Computed properties of NbPd3Ge2 (P63/mmc)

This crystal was derived from TiNi3Ge2 (P63/mmc) by replacing Ti by Nb, then replacing Ni by Pd.

Structure relaxed by r2SCAN in the program VASP. Relaxed separately: PBEsol (GPAW), the machine-learned potential MACE-MPA-0 and AM05 (VASP).

Computing times, on virtual CPUs of a shared Intel Xeon server
Method | k-points | One run
r2SCAN (VASP) | 9×9×3 | not given
PBEsol (GPAW) | 9×9×3 | 2 min on 8 CPUs
AM05 (VASP) | 9×9×3 | not given
MS2 (GPAW) | 9×9×3 | 6.6 min on 8 CPUs
MACE-MPA-0 | n/a | under 1 s on 1 CPU
One run is the wall time to compute the 12-atom cell from scratch, at fixed geometry with those k-points, plus any analysis of its bands, orbitals and charges, which differs between methods.

A machine-learned potential finds that this structure, once disturbed, distorts and gains at least 31 meV per atom. Optical values are for the mean permittivity over polarisations, from direct transitions, broadened by 0.1 eV or more, and lack excitons, local fields and phonons. They have a k-mesh of their own (12×12×4), which can leave them a few per cent off. Free electrons have Gaussian fillings of 0.2 eV here, and an assumed damping of 0.1 eV. In tests on known metals, the reflectance of orange or red light was typically 5 points off, but up to 30 in coloured ones such as copper and gold. In tests on known crystals, the index and extinction at 193 nm were typically 0.1 off, and at times 0.6. The density of states is a broadened average over interpolated bands, and can be 20% or more from the value at the Fermi level itself.

data_NbPd3Ge2
_symmetry_space_group_name_H-M 'P63/mmc'
_symmetry_Int_Tables_number 194
_cell_length_a 4.273
_cell_length_b 4.273
_cell_length_c 11.764
_cell_angle_alpha 90
_cell_angle_beta 90
_cell_angle_gamma 120
loop_
_atom_site_label
_atom_site_fract_x
_atom_site_fract_y
_atom_site_fract_z
Nb1 0 0 0.25
Pd1 0 0 0
Pd2 0.3333 0.6667 0.1145
Ge1 0.6667 0.3333 0.1256

Property | r2SCAN | PBEsol | MACE-MPA-0 | AM05
Formation energy (eV/atom) | −0.333 | −0.404 | −0.410 | −0.416
Volume per atom (Å³) | 15.50 | 15.16 | 15.29 | 15.14
Reflectance at 589 nm (%) | 48.4 | 47.0 | n/a | n/a
Refractive index at 589 nm | 3.21 | 3.28 | n/a | n/a
Extinction coefficient at 193 nm | 2.17 | 2.14 | n/a | n/a
Bulk modulus (GPa) | n/a | n/a | 161 | n/a
Density of states within 0.4 eV of E_F (states/eV per atom) | 0.67 | 0.70 | n/a | 0.69

It has no band gap in r2SCAN, and the states at the Fermi level are mainly Pd d and Nb d.

At 0 K, MACE-MPA-0 finds no imaginary vibration in a supercell of 48 atoms.